TiRhCuSn (F-43m)

The starting structure is a calculated one from the Open Quantum Materials Database.

Our DFT code relaxed the cell in r2SCAN, with our DFT code's soft PAW datasets, plane waves to 500 eV, Gaussian smearing of 0.1 eV. That geometry also served for RPA@r2SCAN (VASP). A copy was also relaxed with the hybrid HSE06 (our DFT code) and PBEsol (our DFT code).

Computing times, on virtual CPUs of a shared AMD EPYC server
Method | k-points | One run
r2SCAN (our DFT code) | 11×11×11 | 35 s on 1 CPU
r2SCAN (VASP) | 11×11×11 | not given
PBEsol (our DFT code) | 11×11×11 | 16 s on 1 CPU
LAK (VASP) | 11×11×11 | not given
TASK (VASP) | 11×11×11 | not given
HSE06 (our DFT code) | 10×10×10 | 32 s on 6 CPUs
HISS (our DFT code) | 10×10×10 | 37 s on 6 CPUs
RPA@r2SCAN (VASP) | n/a | not given
PBEsol+DMFT (w2dynamics) | 16×16×16 | not given
One run is the wall time to compute the 4-atom cell from scratch, at fixed geometry with those k-points, plus any analysis of its bands, orbitals and charges, which differs between methods. The RPA's time for a cell covers about twenty starts of its program, on the primitive cell and several k-meshes, which count as one run. DMFT's k-points and times are for primitive cells, which can have fewer atoms, and one run covers its bands and all the iterations of its loop.

The RPA's numerical error is about 5 meV per atom in a crystal with a clear gap and 15 in one without, or at times three times that, so it doesn't resolve smaller differences.

The crystal is cubic (F-43m). Its primitive cell in POSCAR format:
TiRhCuSn
1.0
0 3.1305 3.1305
3.1305 0 3.1305
3.1305 3.1305 0
Ti Cu Rh Sn
1 1 1 1
Direct
0 0 0
0.25 0.25 0.25
0.75 0.75 0.75
0.5 0.5 0.5

Property | Method and value
Band gap (eV) | r2SCAN gives 0.03, HSE06 gives 0.28, PBEsol gives 0.02
Formation energy (eV/atom) | r2SCAN gives −0.479, HSE06 gives −0.609, PBEsol gives −0.477, RPA@r2SCAN gives −0.520
Volume per atom (Å³) | r2SCAN gives 15.34, HSE06 gives 15.28, PBEsol gives 15.10
Highest TO phonon at Γ (cm⁻¹) | HSE06 gives 218, PBEsol gives 208

Dynamical mean-field theory (PBEsol+DMFT in w2dynamics; U = 4.5 eV and J = 0.67 eV on Rh d; U = 3.7 eV and J = 0.57 eV on Ti d) describes the paramagnet at 600 K. Such results depend on U and J. The paramagnet is a Fermi liquid. It has a mass enhancement of 1.2 and no large unscreened d moment.

At 0 K, PBEsol finds it unstable against strain, though HSE06 finds no imaginary vibration at the zone centre.